Relaxed structures: K3TaBi2O9

In K3TaBi2O9, every Ta atom was replaced by V or Sb. Each began in the structure of K3TaBi2O9, and the atoms and the lattice relaxed within its symmetry.

K3TaBi2O9 (P4/mmm), unstable to distortion according to a learned potential, relaxed in PBEsol (VASP):
{"group": "P4/mmm", "cell": {"a": 4.124, "c": 12.404}, "sites": [["Bi", "2h", 0.5, 0.5, 0.3298], ["K", "1b", 0, 0, 0.5], ["K", "2g", 0, 0, 0.162], ["O", "1d", 0.5, 0.5, 0.5], ["O", "2f", 0, 0.5, 0], ["O", "2h", 0.5, 0.5, 0.1569], ["O", "4i", 0, 0.5, 0.3272], ["Ta", "1c", 0.5, 0.5, 0]]}

K3TaBi2O9 (P4/mmm), unstable to distortion according to a learned potential, relaxed in r2SCAN (GPAW):
{"group": "P4/mmm", "cell": {"a": 4.107, "c": 12.344}, "sites": [["Bi", "2h", 0.5, 0.5, 0.3303], ["K", "1b", 0, 0, 0.5], ["K", "2g", 0, 0, 0.1627], ["O", "1d", 0.5, 0.5, 0.5], ["O", "2f", 0, 0.5, 0], ["O", "2h", 0.5, 0.5, 0.158], ["O", "4i", 0, 0.5, 0.3281], ["Ta", "1c", 0.5, 0.5, 0]]}

K3SbBi2O9 (P4/mmm), relaxed in r2SCAN (GPAW):
{"group": "P4/mmm", "cell": {"a": 4.109, "c": 12.337}, "sites": [["Bi", "2h", 0.5, 0.5, 0.3301], ["K", "1b", 0, 0, 0.5], ["K", "2g", 0, 0, 0.1617], ["O", "1d", 0.5, 0.5, 0.5], ["O", "2f", 0, 0.5, 0], ["O", "2h", 0.5, 0.5, 0.1569], ["O", "4i", 0, 0.5, 0.3297], ["Sb", "1c", 0.5, 0.5, 0]]}
